Cu4AgGa (Cmmm)

This crystal was built from Au4AgIn (Cmmm) by replacing In by Ga, then replacing Au by Cu.

How was it computed?
The geometry is from r2SCAN (our DFT code, 500 eV cutoff) under symmetry constraints. Values from the hybrid HSE06 (our DFT code), PBEsol (our DFT code) and the machine-learned potential MACE-MPA-0 follow a separate relaxation.

Computing times, on virtual CPUs of a shared AMD EPYC server
Method | k-points | One run
r2SCAN (our DFT code) | 9×9×8 | 63 s on 1 CPU
r2SCAN (GPAW) | 9×9×8 | not given
PBEsol (our DFT code) | 9×9×8 | 44 s on 1 CPU
r2SCAN+rVV10 (our DFT code) | 9×9×8 | 96 s on 2 CPUs
HSE06 (our DFT code) | 7×7×7 | 46 s on 4 CPUs
MACE-MPA-0 | n/a | under 1 s on 1 CPU
One run is the wall time to compute the 6-atom cell from scratch, at fixed geometry with those k-points, plus any analysis of its bands, orbitals and charges, which differs between methods.

A machine-learned potential finds that this structure, once disturbed, distorts and gains at least 24 meV per atom. HSE06 tends to make a metal's bands too wide and its moments too large, so a GGA is often nearer to measurement. The density of states is a broadened average over interpolated bands, and can be 20% or more from the value at the Fermi level itself.

Where are the atoms?
The crystal is orthorhombic, Cmmm (No. 65), with a = 4.265 Å, b = 8.661 Å, c = 4.216 Å. Its sites are Ag 2a (0, 0, 0); Ga 2c (0, 1/2, 1/2); Cu 4i (0, 0.328, 0), 4j (0, 0.177, 1/2).

What does the calculation predict?
Property | Method and value
Formation energy (eV/atom) | r2SCAN gives 0.021, HSE06 gives −0.022, PBEsol gives −0.002, MACE-MPA-0 gives 0.009
Volume per atom (Å³) | r2SCAN gives 12.98, HSE06 gives 13.46, PBEsol gives 12.79, MACE-MPA-0 gives 13.59
Density of states at E_F (states/eV per atom) | r2SCAN gives 0.29, HSE06 gives 0.24, PBEsol gives 0.30
Highest phonon at Γ (cm⁻¹) | HSE06 gives 214, PBEsol gives 237, MACE-MPA-0 gives 214

It has no band gap in r2SCAN. It has none in HSE06 either.

What is known of its stability?
At 0 K, PBEsol finds it unstable, with imaginary vibration at the zone centre (down to 53i cm⁻¹). In r2SCAN it is unstable against its elements.